Crystal record: Al3Rh3NiPd2Zn3 (Imm2)

Al3Rh3NiPd2Zn3 was built from MgRhPdZn (F-43m) by replacing Mg by Cd, then replacing Cd by Al, then replacing 33.3% of the Pd by Ni in an ordered pattern.

We optimised the atoms and lattice with plane-wave PBEsol, keeping the symmetry. For comparison we relaxed it with the hybrid HSE06, the machine-learned potential MACE-MPA-0 and the hybrid HISS.

Computing times, on virtual CPUs of a shared AMD EPYC server
Method | k-points | One run
PBEsol | 10×10×10 | 3.7 min on 1 CPU
r2SCAN | 10×10×10 | 2.1 min on 2 CPUs
HSE06 | 10×10×10 | 2.3 min on 16 CPUs
HISS | 10×10×10 | 2.3 min on 16 CPUs
MACE-MPA-0 | n/a | under 1 s on 1 CPU
One run is the wall time to compute the 12-atom cell from scratch, at fixed geometry with those k-points, plus any analysis of its bands, orbitals and charges, which differs between methods.

The properties listed below are for a state with no moment on Ni. HSE06 tends to make a metal's bands too wide and its moments too large, so a GGA is often nearer to measurement. HISS tends to make a metal's bands too wide and its moments too large, so a GGA is often nearer to measurement. HISS is a doubly range-separated hybrid on PBE, with exact exchange only at middle range. The density of states is a broadened average over interpolated bands, and can be 20% or more from the value at the Fermi level itself. The k-mesh alone changes the proportions of a cell here by 1.2%, so axial ratios and single lattice constants are uncertain by about that much.

Property | Method and value
Formation energy (eV/atom) | PBEsol gives −0.713, HSE06 gives −0.878, MACE-MPA-0 gives −0.719
Volume per atom (Å³) | PBEsol gives 13.10, HSE06 gives 13.26, MACE-MPA-0 gives 13.66, HISS gives 13.12
Density of states within 0.4 eV of E_F (states/eV per atom) | PBEsol gives 0.39, HSE06 gives 0.30, HISS gives 0.27

It has no band gap in PBEsol. It has none in HSE06 or HISS either.

At 0 K, PBEsol finds it unstable against strain.

Orthorhombic, Imm2 (No. 44), with a = 4.215 Å, b = 12.645 Å, c = 5.901 Å
Al 4d (0, 0.1632, 0.995), 2b (0, 1/2, 0.010)
Zn 4d (0, 0.1624, 0.506), 2b (0, 1/2, 0.488)
Rh 4d (0, 0.3313, 0.250), 2a (0, 0, 0.249)
Ni 2a (0, 0, 0.750)
Pd 4d (0, 0.3344, 3/4)